Sr2AgAuP2 (P-6m2)

Sr2AgAuP2 was derived from Sr2AgAuBi2 (P-6m2; itself made from SrAgBi by substitution) by replacing Bi by P.

The geometry is from PBE (GPAW, 550 eV cutoff) under symmetry constraints. Values from the machine-learned potential PET-OMat-S follow a separate relaxation.

Computing times, on virtual CPUs of a shared server
Method | k-points | One run
PBE (GPAW) | 8×8×4 | 87 s on 2 CPUs
PET-OMat-S | n/a | under 1 s on 1 CPU
One run is the wall time to compute the 6-atom cell from scratch, at fixed geometry with those k-points, plus any analysis of its bands, orbitals and charges, which differs between methods.

The density of states is a broadened average over interpolated bands, and can be 20% or more from the value at the Fermi level itself. The formation energy's elemental references include orthorhombic P.

data_Sr2AgAuP2
_symmetry_space_group_name_H-M 'P-6m2'
_symmetry_Int_Tables_number 187
_cell_length_a 4.405
_cell_length_b 4.405
_cell_length_c 8.489
_cell_angle_alpha 90
_cell_angle_beta 90
_cell_angle_gamma 120
loop_
_atom_site_label
_atom_site_fract_x
_atom_site_fract_y
_atom_site_fract_z
Sr1 0.6667 0.3333 0.25
Ag1 0 0 0
Au1 0.3333 0.6667 0.5
P1 0 0 0.5
P2 0.3333 0.6667 0

Property | Method and value
Formation energy (eV/atom) | PBE gives −0.853, PET-OMat-S gives −0.842
Volume per atom (Å³) | PBE gives 23.77, PET-OMat-S gives 23.66
Bulk modulus (GPa) | PET-OMat-S gives 60
Density of states at E_F (states/eV per atom) | PBE gives 0.03

It has no band gap in PBE.

At 0 K, PET-OMat-S finds no imaginary vibration in a supercell of 24 atoms.